Relaxed structures: In5NAs4

In In5NAs4, every In atom was replaced by Al or Ga. Each began in the structure of In5NAs4, and the atoms and the lattice relaxed within its symmetry.

In5NAs4 (R3m), relaxed in BEEF-vdW (VASP):
{"group": "R3m", "cell": {"a": 4.256, "c": 52.297}, "sites": [["As", "3a", 0, 0, 0.2053], ["As", "3a", 0, 0, 0.3985], ["As", "3a", 0, 0, 0.802], ["As", "3a", 0, 0, 0.9951], ["In", "3a", 0, 0, 0.0461], ["In", "3a", 0, 0, 0.257], ["In", "3a", 0, 0, 0.4498], ["In", "3a", 0, 0, 0.6423], ["In", "3a", 0, 0, 0.8534], ["N", "3a", 0, 0, 0.6004]]}

In5NAs4 (R3m), relaxed in r2SCAN+rVV10 (our DFT code):
{"group": "R3m", "cell": {"a": 4.152, "c": 51.091}, "sites": [["As", "3a", 0, 0, 0.005], ["As", "3a", 0, 0, 0.1978], ["As", "3a", 0, 0, 0.6014], ["As", "3a", 0, 0, 0.7944], ["In", "3a", 0, 0, 0.1465], ["In", "3a", 0, 0, 0.3578], ["In", "3a", 0, 0, 0.5502], ["In", "3a", 0, 0, 0.7429], ["In", "3a", 0, 0, 0.954], ["N", "3a", 0, 0, 0.4]]}

In5NAs4 (R3m), relaxed in HSE06 (our DFT code):
{"group": "R3m", "cell": {"a": 4.17, "c": 51.222}, "sites": [["As", "3a", 0, 0, 0.005], ["As", "3a", 0, 0, 0.1979], ["As", "3a", 0, 0, 0.6015], ["As", "3a", 0, 0, 0.7945], ["In", "3a", 0, 0, 0.1465], ["In", "3a", 0, 0, 0.3577], ["In", "3a", 0, 0, 0.5502], ["In", "3a", 0, 0, 0.743], ["In", "3a", 0, 0, 0.9539], ["N", "3a", 0, 0, 0.3998]]}

Al5NAs4 (R3m), unstable to distortion according to a learned potential, relaxed in r2SCAN (our DFT code):
{"group": "R3m", "cell": {"a": 3.851, "c": 47.216}, "sites": [["Al", "3a", 0, 0, 0.0457], ["Al", "3a", 0, 0, 0.2577], ["Al", "3a", 0, 0, 0.4499], ["Al", "3a", 0, 0, 0.6409], ["Al", "3a", 0, 0, 0.854], ["As", "3a", 0, 0, 0.2063], ["As", "3a", 0, 0, 0.3981], ["As", "3a", 0, 0, 0.8023], ["As", "3a", 0, 0, 0.994], ["N", "3a", 0, 0, 0.6011]]}

Al5NAs4 (R3m), unstable to distortion according to a learned potential, relaxed in PBEsol (our DFT code):
{"group": "R3m", "cell": {"a": 3.844, "c": 47.269}, "sites": [["Al", "3a", 0, 0, 0.0455], ["Al", "3a", 0, 0, 0.258], ["Al", "3a", 0, 0, 0.4498], ["Al", "3a", 0, 0, 0.6406], ["Al", "3a", 0, 0, 0.8541], ["As", "3a", 0, 0, 0.2065], ["As", "3a", 0, 0, 0.3982], ["As", "3a", 0, 0, 0.8024], ["As", "3a", 0, 0, 0.9939], ["N", "3a", 0, 0, 0.6008]]}

Al5NAs4 (R3m), unstable to distortion according to a learned potential, relaxed in BEEF-vdW (VASP):
{"group": "R3m", "cell": {"a": 3.898, "c": 47.749}, "sites": [["Al", "3a", 0, 0, 0.0457], ["Al", "3a", 0, 0, 0.2578], ["Al", "3a", 0, 0, 0.4499], ["Al", "3a", 0, 0, 0.6408], ["Al", "3a", 0, 0, 0.8541], ["As", "3a", 0, 0, 0.2063], ["As", "3a", 0, 0, 0.3981], ["As", "3a", 0, 0, 0.8023], ["As", "3a", 0, 0, 0.994], ["N", "3a", 0, 0, 0.6012]]}

Al5NAs4 (R3m), unstable to distortion according to a learned potential, relaxed in HSE06 (our DFT code):
{"group": "R3m", "cell": {"a": 3.849, "c": 47.259}, "sites": [["Al", "3a", 0, 0, 0.1459], ["Al", "3a", 0, 0, 0.3593], ["Al", "3a", 0, 0, 0.5502], ["Al", "3a", 0, 0, 0.7421], ["Al", "3a", 0, 0, 0.9544], ["As", "3a", 0, 0, 0.0061], ["As", "3a", 0, 0, 0.1976], ["As", "3a", 0, 0, 0.6019], ["As", "3a", 0, 0, 0.7935], ["N", "3a", 0, 0, 0.3989]]}

Ga5NAs4 (R3m), unstable to distortion according to a learned potential, relaxed in r2SCAN (our DFT code):
{"group": "R3m", "cell": {"a": 3.87, "c": 47.234}, "sites": [["As", "3a", 0, 0, 0.0053], ["As", "3a", 0, 0, 0.1981], ["As", "3a", 0, 0, 0.6017], ["As", "3a", 0, 0, 0.7947], ["Ga", "3a", 0, 0, 0.1464], ["Ga", "3a", 0, 0, 0.358], ["Ga", "3a", 0, 0, 0.5501], ["Ga", "3a", 0, 0, 0.7429], ["Ga", "3a", 0, 0, 0.9538], ["N", "3a", 0, 0, 0.3991]]}

Ga5NAs4 (R3m), unstable to distortion according to a learned potential, relaxed in PBEsol (our DFT code):
{"group": "R3m", "cell": {"a": 3.861, "c": 47.278}, "sites": [["As", "3a", 0, 0, 0.2054], ["As", "3a", 0, 0, 0.3984], ["As", "3a", 0, 0, 0.802], ["As", "3a", 0, 0, 0.9948], ["Ga", "3a", 0, 0, 0.046], ["Ga", "3a", 0, 0, 0.2573], ["Ga", "3a", 0, 0, 0.4499], ["Ga", "3a", 0, 0, 0.6418], ["Ga", "3a", 0, 0, 0.8537], ["N", "3a", 0, 0, 0.6007]]}

Ga5NAs4 (R3m), unstable to distortion according to a learned potential, relaxed in BEEF-vdW (VASP):
{"group": "R3m", "cell": {"a": 3.95, "c": 48.228}, "sites": [["As", "3a", 0, 0, 0.2051], ["As", "3a", 0, 0, 0.3983], ["As", "3a", 0, 0, 0.8018], ["As", "3a", 0, 0, 0.9948], ["Ga", "3a", 0, 0, 0.0461], ["Ga", "3a", 0, 0, 0.2571], ["Ga", "3a", 0, 0, 0.4499], ["Ga", "3a", 0, 0, 0.642], ["Ga", "3a", 0, 0, 0.8536], ["N", "3a", 0, 0, 0.6012]]}

Ga5NAs4 (R3m), unstable to distortion according to a learned potential, relaxed in r2SCAN+rVV10 (our DFT code):
{"group": "R3m", "cell": {"a": 3.855, "c": 47.091}, "sites": [["As", "3a", 0, 0, 0.2054], ["As", "3a", 0, 0, 0.3983], ["As", "3a", 0, 0, 0.802], ["As", "3a", 0, 0, 0.9947], ["Ga", "3a", 0, 0, 0.0461], ["Ga", "3a", 0, 0, 0.2571], ["Ga", "3a", 0, 0, 0.4499], ["Ga", "3a", 0, 0, 0.642], ["Ga", "3a", 0, 0, 0.8536], ["N", "3a", 0, 0, 0.6008]]}

Ga5NAs4 (R3m), unstable to distortion according to a learned potential, relaxed in HSE06 (our DFT code):
{"group": "R3m", "cell": {"a": 3.877, "c": 47.332}, "sites": [["As", "3a", 0, 0, 0.2054], ["As", "3a", 0, 0, 0.3983], ["As", "3a", 0, 0, 0.802], ["As", "3a", 0, 0, 0.9946], ["Ga", "3a", 0, 0, 0.0461], ["Ga", "3a", 0, 0, 0.2571], ["Ga", "3a", 0, 0, 0.4499], ["Ga", "3a", 0, 0, 0.642], ["Ga", "3a", 0, 0, 0.8536], ["N", "3a", 0, 0, 0.6009]]}
